Relaxed structures: ScHf2NiCu2Al3

One point defect at a time was put into ScHf2NiCu2Al3: Sc vacancy; Al-on-Ni antisite; Cu vacancy. The perfect cell has 36 atoms. Its lattice was held, and the atoms relaxed.

ScHf2NiCu2Al3 (Amm2), relaxed in PBEsol:
{"group": "Amm2", "cell": {"a": 3.951, "b": 11.136, "c": 6.44}, "sites": [["Al", "2b", 0.5, 0, 0.3451], ["Al", "4e", 0.5, 0.122, 0.7098], ["Cu", "4e", 0.5, 0.1675, 0.0892], ["Hf", "4d", 0, 0.2055, 0.3826], ["Ni", "2a", 0, 0, 0.5853], ["Sc", "2a", 0, 0, 0.0001]]}

A neutral Sc vacancy in ScHf2NiCu2Al3 (Amm2), 36-atom cell, relaxed in r2SCAN:
{"group": "Amm2", "cell": {"a": 11.165, "b": 7.966, "c": 12.926}, "sites": [["Al", "4d", 0, 0.244, 0.1744], ["Al", "4e", 0.5, 0.2499, 0.4222], ["Al", "8f", 0.1203, 0.2472, 0.8561], ["Al", "8f", 0.3777, 0.2485, 0.103], ["Cu", "8f", 0.1656, 0.2496, 0.0457], ["Cu", "8f", 0.3324, 0.2494, 0.7934], ["Hf", "4c", 0.2016, 0, 0.6929], ["Hf", "4c", 0.2054, 0, 0.1925], ["Hf", "4c", 0.2918, 0, 0.4388], ["Hf", "4c", 0.2959, 0, 0.9389], ["Ni", "2a", 0, 0, 0.2966], ["Ni", "2a", 0, 0, 0.7956], ["Ni", "2b", 0.5, 0, 0.0419], ["Ni", "2b", 0.5, 0, 0.5408], ["Sc", "2a", 0, 0, 0.5025], ["Sc", "2b", 0.5, 0, 0.2499], ["Sc", "2b", 0.5, 0, 0.7476]]}

A neutral Sc vacancy in ScHf2NiCu2Al3 (Amm2), 36-atom cell, relaxed in PBEsol:
{"group": "Amm2", "cell": {"a": 11.136, "b": 7.903, "c": 12.879}, "sites": [["Al", "4d", 0, 0.2421, 0.173], ["Al", "4e", 0.5, 0.2496, 0.4216], ["Al", "8f", 0.1205, 0.2462, 0.8567], ["Al", "8f", 0.3775, 0.249, 0.1036], ["Cu", "8f", 0.1659, 0.2491, 0.0456], ["Cu", "8f", 0.3323, 0.2494, 0.7935], ["Hf", "4c", 0.2017, 0, 0.6925], ["Hf", "4c", 0.2056, 0, 0.1928], ["Hf", "4c", 0.2918, 0, 0.4391], ["Hf", "4c", 0.2961, 0, 0.9391], ["Ni", "2a", 0, 0, 0.2971], ["Ni", "2a", 0, 0, 0.7933], ["Ni", "2b", 0.5, 0, 0.042], ["Ni", "2b", 0.5, 0, 0.5409], ["Sc", "2a", 0, 0, 0.5028], ["Sc", "2b", 0.5, 0, 0.2497], ["Sc", "2b", 0.5, 0, 0.7476]]}

A neutral Al-on-Ni antisite in ScHf2NiCu2Al3 (Amm2), 36-atom cell, relaxed in r2SCAN:
{"group": "Amm2", "cell": {"a": 11.165, "b": 7.966, "c": 12.926}, "sites": [["Al", "2a", 0, 0, 0.2922], ["Al", "4d", 0, 0.242, 0.67], ["Al", "4e", 0.5, 0.2482, 0.4241], ["Al", "8f", 0.125, 0.2384, 0.8552], ["Al", "8f", 0.3795, 0.2471, 0.6047], ["Cu", "8f", 0.1692, 0.2498, 0.0437], ["Cu", "8f", 0.3339, 0.2498, 0.795], ["Hf", "4c", 0.2101, 0, 0.6897], ["Hf", "4c", 0.2189, 0, 0.1857], ["Hf", "4c", 0.2939, 0, 0.441], ["Hf", "4c", 0.2988, 0, 0.9429], ["Ni", "2a", 0, 0, 0.7897], ["Ni", "2b", 0.5, 0, 0.0457], ["Ni", "2b", 0.5, 0, 0.5436], ["Sc", "2a", 0, 0, 0.0028], ["Sc", "2a", 0, 0, 0.5076], ["Sc", "2b", 0.5, 0, 0.2519], ["Sc", "2b", 0.5, 0, 0.7523]]}

A neutral Al-on-Ni antisite in ScHf2NiCu2Al3 (Amm2), 36-atom cell, relaxed in PBEsol:
{"group": "Amm2", "cell": {"a": 11.136, "b": 7.903, "c": 12.879}, "sites": [["Al", "2a", 0, 0, 0.2921], ["Al", "4d", 0, 0.2413, 0.6692], ["Al", "4e", 0.5, 0.2482, 0.4233], ["Al", "8f", 0.1255, 0.2375, 0.8556], ["Al", "8f", 0.3791, 0.2468, 0.605], ["Cu", "8f", 0.1691, 0.2498, 0.0438], ["Cu", "8f", 0.3341, 0.2495, 0.7949], ["Hf", "4c", 0.21, 0, 0.6897], ["Hf", "4c", 0.2189, 0, 0.186], ["Hf", "4c", 0.2936, 0, 0.441], ["Hf", "4c", 0.299, 0, 0.9434], ["Ni", "2a", 0, 0, 0.7898], ["Ni", "2b", 0.5, 0, 0.0458], ["Ni", "2b", 0.5, 0, 0.5433], ["Sc", "2a", 0, 0, 0.0031], ["Sc", "2a", 0, 0, 0.5071], ["Sc", "2b", 0.5, 0, 0.2518], ["Sc", "2b", 0.5, 0, 0.7521]]}

A neutral Cu vacancy in ScHf2NiCu2Al3 (Amm2), 36-atom cell, relaxed in r2SCAN:
35
Lattice="-3.9832 0 6.4628 -3.9832 0 -6.4628 0 -11.1654 0" pbc="T T T"
Ni -3.98 -5.571 -5.896
Hf -3.984 -8.881 -3.983
Hf -3.986 -2.288 -4.012
Sc -3.969 -5.596 -3.227
Cu -5.975 -7.444 -2.651
Cu -5.975 -3.714 -2.66
Ni -3.983 -0.018 -2.685
Cu -1.992 -7.428 -2.647
Al -5.975 -9.806 -1.881
Al -1.992 -9.797 -1.882
Al -5.975 -1.364 -1.88
Al -1.992 -1.364 -1.902
Al -5.975 -5.577 -1.001
Al -1.992 -5.596 -0.948
Hf -3.982 -7.87 -0.751
Hf -3.968 -3.27 -0.746
Sc -3.985 -11.163 -0.001
Cu -5.975 -9.288 0.579
Cu -1.992 -9.299 0.58
Ni -3.986 -5.571 0.567
Cu -5.975 -1.882 0.577
Cu -1.992 -1.881 0.553
Al -5.975 -4.222 1.304
Al -5.975 -6.927 1.355
Al -1.992 -6.947 1.367
Al -1.992 -4.226 1.35
Al -5.975 -0.008 2.241
Al -1.992 -0.013 2.231
Hf -3.982 -8.881 2.48
Hf -3.98 -2.288 2.451
Sc -3.998 -5.596 3.235
Ni -3.983 -0.018 3.778
Hf -3.985 -7.87 5.711
Hf -3.998 -3.27 5.717
Sc -3.982 -11.163 6.462

A neutral Cu vacancy in ScHf2NiCu2Al3 (Amm2), 36-atom cell, relaxed in PBEsol:
35
Lattice="-3.9513 0 6.4395 -3.9513 0 -6.4395 0 -11.1355 0" pbc="T T T"
Ni -3.949 -5.556 -5.875
Hf -3.953 -8.857 -3.968
Hf -3.948 -2.288 -3.991
Sc -3.934 -5.573 -3.216
Cu -5.927 -3.705 -2.65
Ni -3.952 -0.016 -2.676
Cu -5.927 -7.422 -2.641
Cu -1.976 -7.408 -2.637
Al -5.927 -9.774 -1.871
Al -1.976 -9.769 -1.87
Al -5.927 -1.367 -1.87
Al -1.976 -1.375 -1.897
Al -5.927 -5.559 -1.004
Al -1.976 -5.57 -0.962
Hf -3.949 -7.846 -0.746
Hf -3.933 -3.266 -0.748
Sc -3.953 -11.133 -0.005
Cu -1.976 -1.876 0.55
Cu -5.927 -9.264 0.576
Cu -1.976 -9.275 0.577
Ni -3.954 -5.556 0.565
Cu -5.927 -1.877 0.573
Al -5.927 -4.207 1.319
Al -5.927 -6.914 1.356
Al -1.976 -6.931 1.365
Al -1.976 -4.211 1.352
Al -5.927 -0.008 2.223
Al -1.976 -0.015 2.214
Hf -3.954 -2.288 2.449
Hf -3.95 -8.857 2.471
Sc -3.969 -5.573 3.223
Ni -3.951 -0.016 3.763
Hf -3.953 -7.846 5.693
Hf -3.97 -3.266 5.691
Sc -3.95 -11.133 6.435
